Relaxed structures: Nb3Cr

The crystal structure of Nb3Cr was changed from C2/m to P4/mmm, Immm or P63/mmc. The composition was held, and the atoms and the lattice relaxed within each structure's symmetry.

Nb3Cr (C2/m), relaxed in r2SCAN-L (VASP):
{"group": "C2/m", "cell": {"a": 5.466, "b": 9.067, "c": 3.189, "beta": 123.44}, "sites": [["Cr", "2b", 0, 0.5, 0], ["Nb", "2a", 0, 0, 0], ["Nb", "4h", 0, 0.2643, 0.5]]}

Nb3Cr (P4/mmm), relaxed in PBEsol (our DFT code):
{"group": "P4/mmm", "cell": {"a": 3.152, "c": 6.406}, "sites": [["Cr", "1b", 0, 0, 0.5], ["Nb", "1a", 0, 0, 0], ["Nb", "2h", 0.5, 0.5, 0.2659]]}

Nb3Cr (P4/mmm), relaxed in r2SCAN-L (VASP):
{"group": "P4/mmm", "cell": {"a": 3.176, "c": 6.518}, "sites": [["Cr", "1b", 0, 0, 0.5], ["Nb", "1a", 0, 0, 0], ["Nb", "2h", 0.5, 0.5, 0.2683]]}

Nb3Cr (P4/mmm), relaxed in HSE06 (our DFT code):
{"group": "P4/mmm", "cell": {"a": 3.142, "c": 6.57}, "sites": [["Cr", "1b", 0, 0, 0.5], ["Nb", "1a", 0, 0, 0], ["Nb", "2h", 0.5, 0.5, 0.2726]]}

Nb3Cr (Immm), relaxed in PBEsol (our DFT code):
{"group": "Immm", "cell": {"a": 3.16, "b": 4.533, "c": 8.92}, "sites": [["Cr", "2c", 0, 0, 0.5], ["Nb", "2a", 0, 0, 0], ["Nb", "4j", 0, 0.5, 0.2376]]}

Nb3Cr (Immm), relaxed in r2SCAN-L (VASP):
{"group": "Immm", "cell": {"a": 3.188, "b": 4.578, "c": 9.036}, "sites": [["Cr", "2c", 0, 0, 0.5], ["Nb", "2a", 0, 0, 0], ["Nb", "4j", 0, 0.5, 0.2354]]}

Nb3Cr (Immm), relaxed in HSE06 (our DFT code):
{"group": "Immm", "cell": {"a": 3.159, "b": 4.505, "c": 9.143}, "sites": [["Cr", "2c", 0, 0, 0.5], ["Nb", "2a", 0, 0, 0], ["Nb", "4j", 0, 0.5, 0.2321]]}

Nb3Cr (P63/mmc), relaxed in PBEsol (our DFT code):
{"group": "P6_3/mmc", "cell": {"a": 5.227, "c": 16.738}, "sites": [["Cr", "6g", 0, 0.5, 0], ["Nb", "4e", 0, 0, 0.0843], ["Nb", "4f", "1/3", "2/3", 0.1125], ["Nb", "4f", "1/3", "2/3", 0.6446], ["Nb", "6h", 0.1637, 0.3274, 0.25]]}

Nb3Cr (P63/mmc), relaxed in r2SCAN-L (VASP):
{"group": "P6_3/mmc", "cell": {"a": 5.271, "c": 16.918}, "sites": [["Cr", "6g", 0, 0.5, 0], ["Nb", "4e", 0, 0, 0.0845], ["Nb", "4f", "1/3", "2/3", 0.1122], ["Nb", "4f", "1/3", "2/3", 0.6443], ["Nb", "6h", 0.1639, 0.3279, 0.25]]}

Nb3Cr (P63/mmc), relaxed in HSE06 (our DFT code):
{"group": "P6_3/mmc", "cell": {"a": 5.244, "c": 16.817}, "sites": [["Cr", "6g", 0, 0.5, 0], ["Nb", "4e", 0, 0, 0.0845], ["Nb", "4f", "1/3", "2/3", 0.111], ["Nb", "4f", "1/3", "2/3", 0.6428], ["Nb", "6h", 0.1643, 0.3287, 0.25]]}
